CuMgZnGaS4 (I-4)

CuMgZnGaS4 was built from CuZn2GaS4 (I-42m) by replacing 50% of the Zn by Mg in an ordered pattern.

How was it computed?
VASP relaxed the cell in PBEsol, with PBE PAW potentials (Mg, S, Cu, Zn, Ga_d), a 500 eV cutoff, Gaussian smearing of 0.02 eV. That geometry also served for LAK (VASP). A copy was also relaxed with the machine-learned potential SevenNet-0 and PBE (GPAW).

Computing times, on virtual CPUs of a shared server
Method | k-points | One run
PBEsol (VASP) | 6×6×6 | not given
PBE (GPAW) | 6×6×6 | 9.5 min on 2 CPUs
LAK (VASP) | 6×6×6 | not given
SevenNet-0 | n/a | under 1 s on 1 CPU
One run is the wall time to compute the 8-atom cell from scratch, at fixed geometry with those k-points, plus any analysis of its bands, orbitals and charges, which differs between methods.

The formation energy's elemental references include the S8 molecule.

Where are the atoms?
The crystal is tetragonal (I-4). Its primitive cell in POSCAR format:
CuMgZnGaS4
1.0
2.6994 2.6994 5.3608
-2.6994 -2.6994 5.3608
2.6994 -2.6994 -5.3608
S Cu Mg Zn Ga
4 1 1 1 1
Direct
0.6405 0.14 0.0174
0.86 0.8774 0.5005
0.1226 0.6231 0.9826
0.3769 0.3595 0.4995
0.5 0.5 0
0.25 0.75 0.5
0.75 0.25 0.5
0 0 0

Mg has 4 S at 2.43 Å; Zn has 4 S at 2.32 Å; Ga has 4 S at 2.29 Å.

What does the calculation predict?
Band gap (eV): PBEsol gives 1.48, LAK gives 2.31, PBE gives 1.31
Formation energy (eV/atom): PBEsol gives −0.852, SevenNet-0 gives −0.836, PBE gives −0.847
Volume per atom (Å³): PBEsol gives 19.53, SevenNet-0 gives 20.35, PBE gives 20.51
Bulk modulus (GPa): SevenNet-0 gives 66
Harmonic-mean electron mass (m_e): PBEsol gives 0.182
Harmonic-mean hole mass (m_e): PBEsol gives 0.55

In PBEsol the gap is direct; the valence edge is mainly Cu d and S p; the conduction edge is mainly S s and Ga s.

What is known of its stability?
At 0 K, PBEsol finds no imaginary vibration at the zone centre.